Relaxed structures from a DFT study of As on Be's site in BeO (P63mc)

They can include metastable forms and reference structures, such as a clean host or a free molecule. Learned potentials proposed many of the starting structures, and made any amorphous part.

A periodic cell (AsBe111O112, charge -1), relaxed in r2SCAN:
224
Lattice="-1.3454 11.6517 -4.3705 -9.4179 6.991 4.3705 9.4179 -2.3303 8.741" pbc="T T T"
O -1.346 8.539 -2.713
O -2.72 10.846 -2.653
O -4.026 13.195 -2.717
O 0.032 10.842 -2.649
Be -1.345 10.092 -2.159
Be -2.736 12.383 -2.047
O -0.003 3.615 -0.74
O -1.408 5.544 -0.525
O -2.705 7.799 -0.528
O 0.004 7.792 -0.528
O -4.052 10.094 -0.515
O -1.347 10.102 -0.504
O 1.359 10.091 -0.511
O -5.386 12.43 -0.53
O -6.716 14.749 -0.53
O -2.739 12.402 -0.431
Be -1.325 3.952 -0.038
Be 0.001 6.232 -0.012
Be -2.716 6.253 0.009
Be -1.345 8.549 0.01
Be 1.357 8.545 0.01
Be -4.045 8.551 0.006
Be -5.385 10.88 0.005
Be -2.704 10.855 0.044
Be 0.011 10.852 0.044
Be -6.728 13.204 0.004
Be -4.056 13.21 0.038
Be -8.066 15.52 0.008
Be -9.469 17.873 0.025
As 0.01 1.189 0.149
O -6.682 8.572 1.587
O -8.028 10.898 1.592
O -4.032 3.882 1.654
O -1.336 3.885 1.652
O 1.337 3.885 1.653
O -5.387 6.216 1.659
O -2.701 6.224 1.664
O 0.002 6.217 1.653
O 2.703 6.224 1.666
O -4.026 8.548 1.655
O -1.34 8.543 1.662
O 1.352 8.544 1.662
O 4.044 8.554 1.661
O -5.368 10.888 1.655
O -2.69 10.866 1.683
O -0.001 10.865 1.683
O 2.679 10.882 1.655
O -9.42 13.203 1.657
O -6.716 13.214 1.651
O -4.042 13.216 1.677
O -1.345 13.207 1.666
O -8.062 15.52 1.664
O -5.378 15.54 1.651
O -0.003 1.543 2.104
Be -2.674 3.106 2.18
Be 2.673 3.102 2.179
Be -4.038 5.438 2.191
Be -1.347 5.439 2.177
Be 1.349 5.439 2.179
Be 4.037 5.434 2.191
Be -5.366 7.773 2.186
Be -2.686 7.771 2.193
Be 0.006 7.765 2.187
Be 2.7 7.772 2.196
Be -6.724 10.11 2.166
Be -4.038 10.098 2.198
Be -1.346 10.092 2.204
Be 1.345 10.096 2.198
Be 4.023 10.109 2.188
Be -8.066 12.434 2.2
Be -5.383 12.436 2.199
Be -2.69 12.431 2.193
Be 0.001 12.43 2.193
Be -9.416 14.757 2.192
Be -6.718 14.758 2.194
Be -4.04 14.767 2.197
Be -8.056 17.067 2.204
Be 1.388 0.728 2.323
Be 0 3.139 2.252
O -7.696 7.629 3.644
O 6.365 9.968 3.654
O 4.042 0.777 3.839
O -2.683 3.103 3.842
O 2.684 3.1 3.843
O 5.376 3.102 3.835
O -4.027 5.431 3.839
O -1.345 5.445 3.837
O 1.349 5.444 3.839
O 4.029 5.423 3.84
O 5.364 7.718 3.849
O -5.288 7.772 3.84
O -2.664 7.772 3.842
O 0.006 7.769 3.838
O 2.687 7.767 3.843
O -6.72 10.113 3.822
O -4.031 10.107 3.845
O -1.347 10.098 3.849
O 1.324 10.099 3.844
O 3.949 10.107 3.84
O -5.366 12.439 3.846
O -2.689 12.43 3.841
O 0.002 12.43 3.84
O -8.009 12.535 3.846
O -6.702 14.786 3.847
O -4.036 14.763 3.838
O 1.392 0.747 3.938
O -0.001 3.156 3.915
O -6.705 5.382 3.854
Be -6.632 8.557 4.34
Be -8.096 10.94 4.332
Be 5.29 10.892 4.345
Be 4.039 -0.775 4.377
Be 0 1.558 4.377
Be 2.71 1.554 4.406
Be 5.381 1.555 4.369
Be -4.031 3.881 4.37
Be -1.351 3.9 4.394
Be 1.35 3.898 4.393
Be 4.031 3.878 4.368
Be -5.383 6.204 4.367
Be -2.686 6.216 4.368
Be 0.002 6.216 4.368
Be 2.692 6.215 4.368
Be 5.377 6.201 4.374
Be -1.332 8.545 4.375
Be 1.346 8.546 4.372
Be 4.043 8.54 4.366
Be 6.777 8.549 4.394
Be -3.998 8.551 4.374
Be -5.387 10.885 4.37
Be -2.692 10.879 4.376
Be -0.008 10.878 4.376
Be 2.655 10.881 4.379
Be -6.699 13.241 4.383
Be -4.029 13.21 4.379
Be -1.344 13.202 4.366
Be -5.369 15.551 4.379
O 6.687 -0.748 5.962
O 2.697 1.561 6.045
O 5.368 1.564 6.02
O -1.352 3.893 6.039
O 1.355 3.893 6.039
O 4.031 3.883 6.018
O 6.716 3.892 6.019
O -5.376 6.213 6.026
O -2.688 6.219 6.019
O 0.002 6.216 6.02
O 2.69 6.214 6.019
O 5.372 6.204 6.027
O -6.74 8.53 6.021
O -4.034 8.548 6.023
O -1.34 8.547 6.021
O 1.344 8.547 6.019
O 4.034 8.547 6.021
O -5.389 10.869 6.024
O -2.696 10.872 6.022
O -0.002 10.874 6.021
O 2.686 10.877 6.028
O -4.035 13.199 6.027
O -1.344 13.185 6.006
O 1.347 13.201 6.025
O -2.688 15.514 5.981
Be 6.726 0.791 6.536
Be -2.69 7.773 6.547
Be 2.692 7.772 6.543
Be -1.344 14.739 6.532
Be 4.037 0.783 6.568
Be 0.001 3.11 6.553
Be 2.695 3.112 6.567
Be 5.378 3.115 6.558
Be 8.065 3.113 6.57
Be -4.034 5.44 6.55
Be -1.343 5.445 6.56
Be 1.346 5.444 6.563
Be 4.035 5.432 6.553
Be 6.722 5.441 6.56
Be -5.379 7.764 6.554
Be 0.002 7.769 6.556
Be 5.365 7.75 6.57
Be -4.041 10.098 6.557
Be -1.347 10.102 6.554
Be 1.342 10.101 6.556
Be 4.033 10.097 6.557
Be -2.69 12.423 6.559
Be 0.002 12.424 6.56
Be 2.693 12.429 6.563
Be -4.027 14.755 6.576
O 4.031 0.784 8.216
O 6.719 0.794 8.193
O 0 3.103 8.194
O 2.691 3.109 8.209
O 5.367 3.119 8.211
O -4.036 5.444 8.197
O -1.343 5.446 8.207
O 1.344 5.446 8.21
O 4.037 5.434 8.198
O -2.698 7.778 8.181
O 0.001 7.771 8.2
O 2.698 7.777 8.179
O -1.348 10.103 8.195
O 1.346 10.103 8.196
O -2.696 12.406 8.207
O 0.005 12.404 8.21
O -1.346 14.675 8.159
Be 2.69 1.559 8.749
Be 5.385 1.566 8.741
Be -1.342 3.878 8.728
Be 1.343 3.877 8.726
Be 4.028 3.887 8.747
Be -2.703 6.233 8.714
Be 2.707 6.23 8.711
Be -1.356 8.554 8.722
Be 1.358 8.552 8.723
Be -2.696 10.869 8.744
Be 0.001 10.864 8.747
Be -1.344 13.176 8.736
Be 0 6.227 8.756
O 1.346 3.859 10.349
O -1.389 8.569 10.331
O 0.002 6.221 10.419
Be -1.409 5.432 10.841
Be 1.415 5.43 10.838
Be 0.001 7.862 10.909
Be 2.684 3.103 10.951

A periodic cell (AsBe111O112, charge -3), relaxed in r2SCAN:
224
Lattice="-1.3454 11.6517 -4.3705 -9.4179 6.991 4.3705 9.4179 -2.3303 8.741" pbc="T T T"
O -1.345 8.532 -2.719
O -2.753 10.78 -2.744
O 0.074 10.773 -2.739
O -4.072 13.184 -2.671
Be -1.34 10.123 -2.201
Be -2.8 12.275 -2.088
O -0.013 3.52 -0.73
O -1.388 5.54 -0.532
O -2.703 7.801 -0.536
O 0.003 7.806 -0.532
O -4.068 10.068 -0.531
O -1.345 10.118 -0.524
O 1.381 10.069 -0.526
O -5.43 12.409 -0.518
O -6.709 14.718 -0.531
O -2.864 12.35 -0.399
Be -1.359 3.943 0.002
Be -2.711 6.258 0.01
Be -0.007 6.257 0.001
Be -4.056 8.543 0.013
Be 1.369 8.547 0.006
Be -1.35 8.57 -0.002
Be -2.727 10.847 0.048
Be -5.394 10.864 0.009
Be -6.739 13.185 0.009
Be -4.091 13.195 0.047
Be -8.047 15.487 0
Be -5.368 15.524 -0.005
Be 0.037 10.84 0.058
As -0.007 1.92 0.654
O -5.395 6.199 1.642
O -6.7 8.566 1.597
O -4.039 8.565 1.646
O -8.044 10.894 1.602
O -5.377 15.531 1.65
O -4.048 3.882 1.653
O -1.449 4.092 1.686
O 1.44 4.098 1.698
O -2.731 6.289 1.661
O 0 6.286 1.663
O 2.733 6.287 1.667
O -1.345 8.566 1.655
O 1.364 8.565 1.662
O 4.062 8.571 1.655
O 0.003 10.848 1.693
O -5.383 10.879 1.661
O -2.698 10.853 1.688
O 2.695 10.883 1.656
O -9.423 13.202 1.652
O -6.725 13.2 1.658
O -4.065 13.211 1.69
O -1.346 13.192 1.664
O -8.049 15.487 1.657
Be -0.004 3.404 2.103
Be -2.676 3.118 2.187
Be 2.67 3.121 2.206
Be -4.045 5.446 2.191
Be 4.04 5.436 2.182
Be -1.386 5.554 2.21
Be 1.382 5.558 2.217
Be -5.396 7.762 2.249
Be -2.713 7.809 2.2
Be 0.005 7.811 2.19
Be 2.724 7.81 2.198
Be -6.739 10.079 2.192
Be -4.053 10.093 2.204
Be -1.351 10.103 2.207
Be 1.359 10.111 2.205
Be 4.067 10.12 2.219
Be -8.072 12.43 2.2
Be -5.391 12.419 2.209
Be -2.675 12.437 2.156
Be -0.016 12.439 2.154
Be -6.71 14.743 2.193
Be -9.417 14.758 2.187
Be -4.036 14.756 2.184
Be -8.032 17.037 2.174
Be 1.478 0.601 2.332
O 0.02 0.997 2.398
O -7.669 7.485 3.613
O 6.346 9.823 3.603
O 4.091 0.772 3.845
O -2.687 3.093 3.847
O 5.385 3.102 3.838
O 0.001 3.155 3.778
O -6.659 5.313 3.828
O -3.998 5.4 3.835
O 4.018 5.406 3.835
O -5.192 7.687 3.804
O 5.324 7.656 3.829
O -2.637 7.784 3.846
O 0.013 7.791 3.844
O 2.686 7.775 3.846
O -6.77 10.124 3.835
O -4.045 10.099 3.847
O -2.694 12.422 3.837
O 0.003 12.424 3.835
O -8.042 12.537 3.843
O -6.696 14.778 3.843
O -4.037 14.752 3.825
O 2.693 3.1 3.86
O -1.337 5.475 3.858
O 1.349 5.477 3.865
O -1.349 10.104 3.853
O 1.332 10.104 3.85
O 3.96 10.107 3.854
O -5.386 12.421 3.854
O 1.526 0.691 3.996
Be 0.001 1.479 3.963
Be -8.004 6.173 4.322
Be -5.366 6.225 4.341
Be 6.692 8.516 4.322
Be -2.679 15.512 4.341
Be 4.057 -0.776 4.374
Be 2.754 1.543 4.422
Be 5.403 1.547 4.371
Be -1.338 3.881 4.352
Be 1.338 3.881 4.357
Be 4.03 3.87 4.371
Be -2.689 6.225 4.37
Be 0.003 6.235 4.382
Be 2.697 6.221 4.38
Be 5.364 6.172 4.369
Be -4.034 8.524 4.363
Be -1.332 8.554 4.379
Be 1.353 8.555 4.377
Be 4.047 8.553 4.36
Be -5.413 10.838 4.379
Be -2.706 10.875 4.369
Be -0.005 10.883 4.369
Be 2.685 10.876 4.383
Be -8.087 10.955 4.378
Be -6.706 13.238 4.386
Be -4.034 13.193 4.367
Be -1.345 13.198 4.35
Be 1.345 13.2 4.367
Be -5.358 15.55 4.377
Be -7.302 8.667 4.526
O -2.675 15.474 5.944
O 5.385 1.563 6.024
O -1.345 3.882 6.007
O 1.347 3.881 6.009
O 4.036 3.875 6.021
O 6.72 3.888 6.017
O -5.362 6.198 6.022
O -2.685 6.216 6.021
O 0.003 6.219 6.027
O 2.691 6.207 6.025
O 5.362 6.173 6.021
O -4.017 8.546 6.025
O -1.334 8.546 6.027
O 1.343 8.543 6.026
O 4.023 8.532 6.022
O -5.377 10.867 6.03
O -2.693 10.867 6.022
O -0.006 10.869 6.02
O 2.671 10.869 6.033
O -4.032 13.188 6.014
O -1.345 13.177 6.009
O 1.346 13.181 6.013
O 2.722 1.561 6.062
O -6.718 8.527 6.102
Be 6.74 0.777 6.547
Be 0 3.064 6.512
Be -4.031 5.435 6.546
Be -1.34 5.43 6.549
Be 5.353 7.721 6.547
Be -5.365 7.768 6.53
Be -2.687 7.771 6.546
Be -1.339 14.748 6.531
Be 4.05 0.778 6.574
Be 2.693 3.102 6.558
Be 5.383 3.105 6.563
Be 8.065 3.112 6.567
Be 1.342 5.427 6.555
Be 4.03 5.416 6.561
Be 6.725 5.439 6.556
Be 0.003 7.765 6.565
Be 2.69 7.763 6.552
Be -4.04 10.09 6.552
Be -1.348 10.1 6.552
Be 1.336 10.099 6.558
Be 4.015 10.093 6.565
Be -2.689 12.422 6.551
Be 0.001 12.423 6.552
Be 2.692 12.42 6.558
Be -4.02 14.756 6.563
O 4.038 0.78 8.218
O 6.728 0.791 8.194
O 0.001 3.091 8.167
O 2.694 3.101 8.194
O 5.377 3.115 8.211
O -4.021 5.436 8.194
O -1.338 5.432 8.193
O 1.343 5.429 8.196
O 4.031 5.421 8.198
O -2.678 7.772 8.181
O 0.003 7.762 8.205
O 2.686 7.761 8.186
O -1.35 10.098 8.196
O 1.328 10.094 8.202
O -2.691 12.408 8.204
O 0 12.405 8.206
O -1.339 14.728 8.182
Be 5.393 1.546 8.745
Be 1.339 3.86 8.715
Be -2.686 6.222 8.724
Be 2.696 6.211 8.736
Be -1.349 8.545 8.726
Be 1.354 8.541 8.732
Be -2.692 10.87 8.741
Be -0.009 10.866 8.744
Be -1.343 13.205 8.736
Be 6.834 -0.803 8.751
Be 4.027 3.878 8.752
Be 0.004 6.203 8.766
O 1.341 3.821 10.319
O -2.709 6.248 10.331
O -1.374 8.569 10.338
O 0.006 6.21 10.406
Be 2.69 3.094 10.933
Be -1.375 5.392 10.899
Be 1.4 5.385 10.907
Be 0 7.805 10.884

A periodic cell (AsBe111O112, charge -2, atomic moments summing to 0.7 μB), relaxed in r2SCAN:
224
Lattice="-1.3454 11.6517 -4.3705 -9.4179 6.991 4.3705 9.4179 -2.3303 8.741" pbc="T T T"
O -1.346 8.538 -2.716
O -2.7 10.87 -2.675
O -4.052 13.204 -2.717
O 0.053 10.798 -2.637
Be -1.336 10.099 -2.167
Be -2.754 12.405 -2.076
O -0.064 3.58 -0.76
O -1.415 5.547 -0.528
O -2.706 7.8 -0.531
O 0.003 7.786 -0.527
O -4.051 10.091 -0.528
O -1.349 10.1 -0.505
O 1.37 10.082 -0.504
O -5.396 12.43 -0.535
O -6.711 14.737 -0.531
O -2.768 12.387 -0.422
Be -1.359 3.951 -0.043
Be 0.004 6.214 -0.013
Be -2.721 6.257 0.008
Be -1.345 8.549 0.007
Be 1.358 8.538 0.01
Be -4.046 8.553 0.001
Be -5.381 10.88 -0.006
Be -2.708 10.855 0.039
Be 0.015 10.857 0.027
Be 2.703 10.87 0.012
Be -6.731 13.197 0.005
Be -4.062 13.204 0.036
Be -8.059 15.509 0.012
As 0.348 1.331 0.282
O -6.676 8.582 1.552
O -8.038 10.892 1.588
O -5.364 10.89 1.642
O -1.347 13.206 1.646
O -5.38 15.533 1.65
O -4.041 3.888 1.653
O -1.349 3.902 1.651
O 1.342 3.894 1.685
O -5.391 6.219 1.654
O -2.706 6.229 1.663
O 0 6.219 1.654
O 2.705 6.225 1.665
O -4.029 8.548 1.651
O -1.341 8.543 1.661
O 1.353 8.542 1.662
O 4.045 8.555 1.658
O -2.692 10.861 1.683
O -0.001 10.864 1.675
O 2.681 10.881 1.656
O -9.423 13.199 1.654
O -6.721 13.202 1.653
O -4.047 13.216 1.677
O -8.054 15.502 1.668
O -0.087 1.597 2.206
Be -2.68 3.105 2.175
Be 2.687 3.095 2.191
Be -4.045 5.441 2.19
Be -1.352 5.446 2.175
Be 1.354 5.44 2.178
Be 4.041 5.436 2.187
Be -5.382 7.777 2.199
Be -2.692 7.775 2.192
Be 0.006 7.765 2.182
Be 2.706 7.773 2.193
Be -6.723 10.105 2.153
Be -4.04 10.096 2.196
Be -1.345 10.095 2.197
Be 1.346 10.099 2.192
Be 4.038 10.111 2.196
Be -8.073 12.416 2.213
Be -5.385 12.43 2.197
Be -2.689 12.432 2.179
Be -0.005 12.433 2.176
Be -6.718 14.744 2.198
Be -9.414 14.753 2.192
Be -4.043 14.764 2.197
Be -8.042 17.054 2.21
Be 1.386 0.741 2.254
Be -0.013 3.166 2.28
O -7.615 7.52 3.512
O 6.32 9.946 3.626
O -2.683 3.103 3.842
O 5.381 3.105 3.834
O -4.017 5.429 3.837
O 4.032 5.423 3.837
O -1.345 5.454 3.835
O 1.354 5.456 3.842
O 5.357 7.711 3.843
O -5.274 7.771 3.848
O -2.66 7.775 3.839
O 0.007 7.773 3.834
O 2.686 7.77 3.838
O -6.698 10.11 3.796
O -4.026 10.108 3.843
O -1.346 10.1 3.844
O 1.316 10.102 3.839
O 3.925 10.111 3.84
O -5.368 12.434 3.843
O -2.691 12.43 3.834
O -0.003 12.432 3.833
O -8.029 12.496 3.849
O -6.706 14.769 3.85
O -4.038 14.76 3.834
O 1.399 0.744 3.917
O 4.061 0.768 3.855
O 2.689 3.105 3.855
O 0 3.193 3.942
O -6.678 5.35 3.854
Be -0.007 1.556 4.318
Be -6.707 8.548 4.347
Be 5.325 10.868 4.333
Be 2.711 1.547 4.391
Be 5.388 1.555 4.372
Be -4.03 3.879 4.368
Be -1.356 3.909 4.399
Be 1.357 3.909 4.398
Be 4.035 3.88 4.367
Be -8.101 6.232 4.376
Be -5.377 6.207 4.367
Be -2.685 6.22 4.366
Be 0.005 6.221 4.365
Be 2.698 6.222 4.363
Be 5.382 6.213 4.367
Be -1.331 8.547 4.37
Be 1.349 8.55 4.366
Be 4.053 8.549 4.354
Be -4.002 8.551 4.378
Be 6.8 8.651 4.373
Be -8.133 10.797 4.359
Be -5.39 10.877 4.365
Be -2.693 10.881 4.369
Be -0.01 10.882 4.37
Be 2.651 10.884 4.376
Be -6.717 13.213 4.381
Be -4.033 13.209 4.376
Be -1.348 13.206 4.36
Be -5.37 15.543 4.381
O 2.696 1.561 6.037
O 5.367 1.57 6.021
O -1.359 3.896 6.039
O 1.361 3.897 6.039
O 4.037 3.888 6.015
O 6.717 3.896 6.014
O -5.361 6.203 6.029
O -2.683 6.219 6.016
O 0.004 6.218 6.014
O 2.695 6.219 6.014
O 5.379 6.21 6.021
O -4.007 8.55 6.026
O -1.332 8.55 6.015
O 1.346 8.551 6.013
O 4.038 8.552 6.013
O -5.381 10.875 6.022
O -2.692 10.875 6.016
O -0.005 10.879 6.016
O 2.674 10.881 6.026
O -4.033 13.2 6.021
O -1.346 13.187 6.005
O 1.345 13.198 6.018
O -2.683 15.507 5.964
O -6.652 8.533 6.077
Be 6.724 0.787 6.534
Be -0.001 3.105 6.534
Be -4.029 5.433 6.55
Be 4.043 5.438 6.545
Be -2.679 7.774 6.545
Be 2.7 7.779 6.532
Be 5.383 7.765 6.549
Be 4.027 10.104 6.547
Be -1.344 14.754 6.526
Be 4.035 0.782 6.562
Be 2.7 3.111 6.558
Be 5.38 3.117 6.557
Be 8.063 3.109 6.567
Be -1.342 5.445 6.558
Be 1.349 5.447 6.556
Be 6.724 5.445 6.555
Be -5.347 7.759 6.57
Be 0.007 7.77 6.55
Be -4.037 10.098 6.553
Be -1.347 10.106 6.55
Be 1.338 10.106 6.553
Be -2.69 12.429 6.555
Be 0 12.43 6.56
Be 2.688 12.43 6.561
Be -4.018 14.767 6.582
O 4.022 0.787 8.211
O 6.702 0.799 8.189
O -0.006 3.098 8.172
O 2.696 3.107 8.194
O 5.364 3.121 8.21
O -4.03 5.434 8.194
O -1.342 5.446 8.196
O 1.345 5.448 8.195
O 4.04 5.434 8.186
O -2.692 7.777 8.175
O 0.002 7.773 8.19
O 2.698 7.784 8.165
O -1.348 10.107 8.189
O 1.341 10.103 8.193
O -2.689 12.417 8.203
O 0.002 12.41 8.211
O -1.338 14.718 8.164
Be 2.687 1.561 8.742
Be 5.378 1.561 8.739
Be -1.342 3.879 8.722
Be 1.339 3.867 8.697
Be 4.027 3.89 8.744
Be -2.699 6.229 8.715
Be -0.003 6.225 8.75
Be 2.71 6.236 8.694
Be -1.357 8.555 8.712
Be 1.356 8.552 8.719
Be -2.693 10.878 8.739
Be -0.002 10.869 8.745
Be -1.345 13.207 8.733
O 1.341 3.831 10.298
O -2.734 6.253 10.32
O -1.398 8.572 10.314
O 0.005 6.22 10.392
Be 1.411 5.408 10.785
Be -1.403 5.431 10.887
Be -0.018 7.837 10.888
Be 2.679 3.106 10.95

A periodic cell (AsBe111O112, atomic moments summing to 0.7 μB), relaxed in r2SCAN:
224
Lattice="-1.3454 11.6517 -4.3705 -9.4179 6.991 4.3705 9.4179 -2.3303 8.741" pbc="T T T"
O -1.345 8.548 -2.721
O -2.707 10.871 -2.701
O 0.02 10.869 -2.701
O -4.029 13.198 -2.721
Be -1.344 10.097 -2.177
Be -2.745 12.397 -2.059
O -0.003 3.48 -0.671
O -1.385 5.514 -0.534
O -2.698 7.792 -0.535
O 0.003 7.789 -0.534
O -4.042 10.097 -0.529
O -1.346 10.106 -0.524
O 1.352 10.097 -0.526
O -5.381 12.426 -0.532
O -2.726 12.407 -0.452
O -6.711 14.741 -0.534
Be -1.345 3.955 -0.022
Be -2.705 6.245 0.002
Be 0.001 6.235 -0.009
Be -4.038 8.55 0
Be 1.354 8.548 0.004
Be -1.344 8.55 0.003
Be -5.381 10.876 0.003
Be -2.698 10.858 0.036
Be 0.007 10.857 0.036
Be -6.724 13.198 0.002
Be -4.052 13.208 0.035
Be -1.344 13.21 0.021
Be -8.053 15.502 0.004
Be -5.372 15.529 0
Be -9.36 17.791 -0.005
As 0.01 1.263 0.105
O 0.002 6.217 1.65
O -4.022 8.547 1.649
O -6.687 8.562 1.604
O -8.042 10.893 1.612
O 2.678 10.879 1.65
O -6.718 13.211 1.649
O -5.379 15.537 1.65
O -4.03 3.88 1.652
O -1.338 3.887 1.655
O 1.339 3.886 1.655
O -5.378 6.212 1.653
O -2.692 6.222 1.656
O 2.697 6.219 1.659
O -1.339 8.545 1.654
O 1.349 8.544 1.655
O 4.037 8.548 1.656
O -5.371 10.882 1.653
O -2.688 10.867 1.674
O -0.003 10.867 1.673
O -9.418 13.207 1.652
O -4.04 13.211 1.672
O -1.345 13.205 1.667
O -8.065 15.527 1.656
O -0.003 1.568 2.044
Be -2.68 3.109 2.187
Be 2.682 3.106 2.185
Be -4.028 5.435 2.186
Be -1.345 5.445 2.184
Be 1.348 5.444 2.186
Be 4.033 5.43 2.187
Be -5.355 7.768 2.179
Be -2.681 7.771 2.189
Be 0.004 7.767 2.186
Be 2.691 7.768 2.19
Be -6.722 10.106 2.169
Be -4.034 10.098 2.194
Be -1.345 10.092 2.202
Be 1.341 10.095 2.194
Be 4.014 10.102 2.18
Be -8.064 12.44 2.188
Be -5.382 12.431 2.195
Be -2.691 12.428 2.195
Be 0.001 12.427 2.195
Be -9.415 14.761 2.187
Be -6.719 14.758 2.19
Be -4.04 14.762 2.196
Be -8.057 17.075 2.195
Be 1.4 0.743 2.311
Be 0 3.168 2.274
O -7.726 7.608 3.677
O 6.398 9.95 3.686
O 4.041 0.778 3.837
O -2.68 3.102 3.843
O 2.684 3.098 3.842
O 5.378 3.104 3.835
O -6.685 5.372 3.839
O -4.018 5.427 3.835
O -1.343 5.442 3.839
O 1.347 5.44 3.841
O 4.026 5.418 3.837
O 5.347 7.709 3.837
O -5.294 7.764 3.835
O -2.664 7.77 3.839
O 0.004 7.765 3.838
O 2.68 7.761 3.839
O -6.725 10.099 3.829
O -4.031 10.101 3.842
O -1.348 10.097 3.847
O 1.325 10.096 3.842
O 3.956 10.098 3.836
O -5.376 12.431 3.842
O -2.689 12.428 3.842
O 0.001 12.428 3.842
O -8.03 12.505 3.839
O -6.712 14.778 3.84
O -4.039 14.758 3.838
O 1.382 0.755 3.917
O 0.002 3.149 3.911
Be -8.075 10.944 4.349
Be 4.037 -0.775 4.372
Be 2.709 1.554 4.404
Be 5.384 1.555 4.369
Be -1.35 3.899 4.399
Be 1.354 3.897 4.4
Be 4.031 3.874 4.37
Be -5.355 6.2 4.366
Be -2.68 6.216 4.371
Be 0.002 6.214 4.373
Be 2.688 6.21 4.372
Be 5.366 6.184 4.371
Be -6.612 8.548 4.352
Be -3.994 8.548 4.373
Be -1.332 8.544 4.376
Be 1.34 8.543 4.372
Be 4.017 8.535 4.366
Be 6.678 8.471 4.368
Be -5.38 10.879 4.37
Be -2.69 10.877 4.376
Be -0.008 10.875 4.375
Be 2.653 10.876 4.376
Be 5.272 10.882 4.355
Be -6.708 13.233 4.377
Be -4.034 13.203 4.373
Be -1.344 13.202 4.369
Be -5.376 15.546 4.373
Be -2.69 15.525 4.354
O 6.693 -0.759 5.977
O 2.697 1.557 6.041
O 5.374 1.56 6.021
O -1.352 3.891 6.042
O 1.355 3.891 6.043
O 4.035 3.882 6.019
O 6.721 3.893 6.017
O -5.376 6.213 6.019
O -2.687 6.217 6.023
O 0.003 6.215 6.026
O 2.692 6.213 6.023
O 5.377 6.21 6.021
O -6.735 8.533 6.019
O -4.032 8.547 6.022
O -1.34 8.545 6.025
O 1.344 8.544 6.021
O 4.035 8.545 6.017
O -5.388 10.867 6.021
O -2.693 10.872 6.024
O -0.001 10.874 6.022
O 2.688 10.873 6.025
O -4.039 13.193 6.021
O -1.344 13.193 6.018
O 1.352 13.195 6.02
O -2.694 15.508 5.988
Be 6.724 0.787 6.539
Be 2.691 7.769 6.548
Be -1.344 14.746 6.532
Be 4.037 0.779 6.564
Be 0.001 3.108 6.557
Be 2.698 3.108 6.566
Be 5.381 3.112 6.555
Be 8.065 3.119 6.557
Be -4.032 5.437 6.551
Be -1.343 5.444 6.563
Be 1.347 5.443 6.565
Be 4.037 5.431 6.553
Be 6.724 5.441 6.556
Be -5.37 7.764 6.557
Be -2.687 7.772 6.551
Be 0.002 7.767 6.56
Be 5.368 7.756 6.563
Be -4.038 10.097 6.557
Be -1.345 10.099 6.555
Be 1.341 10.098 6.556
Be 4.028 10.094 6.559
Be -2.691 12.422 6.556
Be 0.004 12.423 6.556
Be 2.697 12.422 6.558
Be -4.044 14.741 6.552
O 4.035 0.778 8.213
O 6.725 0.78 8.2
O 0.001 3.103 8.198
O 2.696 3.106 8.208
O 5.378 3.114 8.208
O -4.039 5.441 8.197
O -1.342 5.443 8.216
O 1.346 5.442 8.217
O 4.041 5.434 8.198
O -2.694 7.774 8.19
O 0.002 7.766 8.211
O 2.698 7.773 8.188
O -1.347 10.101 8.199
O 1.346 10.102 8.2
O -2.693 12.418 8.207
O 0.004 12.417 8.208
O -1.342 14.737 8.187
Be 2.692 1.553 8.742
Be 5.382 1.563 8.739
Be 1.347 3.872 8.723
Be 4.037 3.885 8.741
Be -2.704 6.227 8.718
Be 2.708 6.226 8.717
Be -1.353 8.551 8.728
Be 1.356 8.551 8.728
Be -2.693 10.87 8.74
Be 0 10.868 8.742
Be -1.344 13.187 8.736
Be 0.002 6.22 8.754
O 1.352 3.854 10.356
O 0.003 6.208 10.44
O -1.372 8.562 10.354
Be -1.414 5.415 10.834
Be 1.422 5.412 10.833
Be 2.702 3.09 10.924
Be 0.002 7.845 10.906
